Relaxed structures: Ba2MgCaSe4

In Ba2MgCaSe4, every Ba atom was replaced by Cd or Ra. Each began in the structure of Ba2MgCaSe4, and the atoms and the lattice relaxed within its symmetry.

Ba2MgCaSe4 (P2/m), relaxed in r2SCAN+D3(BJ):
{"group": "P2/m", "cell": {"a": 7.517, "b": 4.336, "c": 7.563, "beta": 109.4}, "sites": [["Ba", "1a", 0, 0, 0], ["Ba", "1e", 0.5, 0.5, 0], ["Ca", "1g", 0.5, 0, 0.5], ["Mg", "1f", 0, 0.5, 0.5], ["Se", "2m", 0.229, 0, 0.711], ["Se", "2n", 0.2537, 0.5, 0.2833]]}

Cd2MgCaSe4 (P2/m), relaxed in PBEsol:
{"group": "P2/m", "cell": {"a": 6.876, "b": 4.021, "c": 6.949, "beta": 109.59}, "sites": [["Ca", "1g", 0.5, 0, 0.5], ["Cd", "1a", 0, 0, 0], ["Cd", "1f", 0, 0.5, 0.5], ["Mg", "1e", 0.5, 0.5, 0], ["Se", "2m", 0.2494, 0, 0.76], ["Se", "2n", 0.245, 0.5, 0.2389]]}

Ra2MgCaSe4 (P2/m), relaxed in PBEsol:
{"group": "P2/m", "cell": {"a": 7.592, "b": 4.376, "c": 7.644, "beta": 109.39}, "sites": [["Ca", "1g", 0.5, 0, 0.5], ["Mg", "1f", 0, 0.5, 0.5], ["Ra", "1a", 0, 0, 0], ["Ra", "1e", 0.5, 0.5, 0], ["Se", "2m", 0.2275, 0, 0.7048], ["Se", "2n", 0.2567, 0.5, 0.29]]}

Ra2MgCaSe4 (P2/m), relaxed in r2SCAN+D3(BJ):
{"group": "P2/m", "cell": {"a": 7.617, "b": 4.392, "c": 7.718, "beta": 109.22}, "sites": [["Ca", "1g", 0.5, 0, 0.5], ["Mg", "1f", 0, 0.5, 0.5], ["Ra", "1a", 0, 0, 0], ["Ra", "1e", 0.5, 0.5, 0], ["Se", "2m", 0.227, 0, 0.7043], ["Se", "2n", 0.256, 0.5, 0.2907]]}

Ra2MgCaSe4 (P2/m), held on the lattice of Ba2MgCaSe4, relaxed in r2SCAN:
{"group": "P2/m", "cell": {"a": 7.567, "b": 4.363, "c": 7.604, "beta": 109.42}, "sites": [["Ca", "1g", 0.5, 0, 0.5], ["Mg", "1f", 0, 0.5, 0.5], ["Ra", "1a", 0, 0, 0], ["Ra", "1e", 0.5, 0.5, 0], ["Se", "2m", 0.2265, 0, 0.7035], ["Se", "2n", 0.2562, 0.5, 0.2919]]}

Ra2MgCaSe4 (P2/m), held on the lattice of Ba2MgCaSe4, relaxed in PBEsol:
{"group": "P2/m", "cell": {"a": 7.491, "b": 4.318, "c": 7.496, "beta": 109.54}, "sites": [["Ca", "1g", 0.5, 0, 0.5], ["Mg", "1f", 0, 0.5, 0.5], ["Ra", "1a", 0, 0, 0], ["Ra", "1e", 0.5, 0.5, 0], ["Se", "2m", 0.2267, 0, 0.7033], ["Se", "2n", 0.2568, 0.5, 0.2918]]}
